Relaxed structures: GeSb2Te4

In GeSb2Te4, every Sb atom was replaced by Sc or Bi. Each began in the structure of GeSb2Te4, and the atoms and the lattice relaxed within its symmetry.

GeBi2Te4 (I-4m2), unstable to distortion according to a learned potential, relaxed in r2SCAN:
{"group": "I-4m2", "cell": {"a": 6.205, "c": 12.222}, "sites": [["Bi", "2b", 0, 0, 0.5], ["Bi", "2d", 0, 0.5, 0.75], ["Ge", "2a", 0, 0, 0], ["Te", "4e", 0, 0, 0.2429], ["Te", "4f", 0, 0.5, 0.0059]]}
